Crystal record: Rb2Au6SiGe (R3m)

Rb2Au6SiGe was derived from RbAu3Si (R3m) by replacing 50% of the Si by Ge in an ordered pattern.

Method
Structure relaxed by HSE06 in our DFT code. Relaxed separately: r2SCAN (our DFT code), r2SCAN+SOC (our DFT code) and the machine-learned potential PET-OMat-S.

Computing times, on virtual CPUs of a shared AMD EPYC server
Method | k-points | One run
HSE06 (our DFT code) | 5×5×5 | 57 s on 6 CPUs
r2SCAN (our DFT code) | 5×5×5 | 82 s on 1 CPU
r2SCAN+SOC (our DFT code) | 5×5×5 | 2 min on 2 CPUs
PBE0 (VASP) | 3×3×3 | not given
PET-OMat-S | n/a | under 1 s on 1 CPU
One run is the wall time to compute the 10-atom cell from scratch, at fixed geometry with those k-points, plus any analysis of its bands, orbitals and charges, which differs between methods. Semilocal runs correct the energies, forces and stresses of PBE0 (VASP) for a coarse k-mesh, and a single run's time leaves them out.

Structure
{"space_group": "R3m (No. 160, hexagonal axes)", "abc_angstrom": [6.906, 6.906, 17.68], "angles": [90, 90, 120], "sites": [["Ge", "3a", 0, 0, 0.2933], ["Si", "3a", 0, 0, 0.793], ["Rb", "3a", 0, 0, 0.9978], ["Rb", "3a", 0, 0, 0.5012], ["Au", "9b", 0.285, 0.1425, 0.1757], ["Au", "9b", 0.5277, 0.0554, 0.0138]]}

Stability
At 0 K, HSE06 finds no imaginary vibration at the zone centre, though PBEsol in our DFT code finds a vibration that is very soft or unstable.

Properties
Band gap (eV): HSE06 gives 0.29, r2SCAN gives 0.19, r2SCAN+SOC gives 0.09
Formation energy (eV/atom): HSE06 gives −0.217, r2SCAN gives −0.273, r2SCAN+SOC gives −0.252, PET-OMat-S gives −0.253
Volume per atom (Å³): HSE06 gives 24.34, r2SCAN gives 24.04, r2SCAN+SOC gives 23.85, PET-OMat-S gives 24.85
Bulk modulus (GPa): PET-OMat-S gives 55

The HSE06 gap is so narrow that the bands may be crossed or inverted.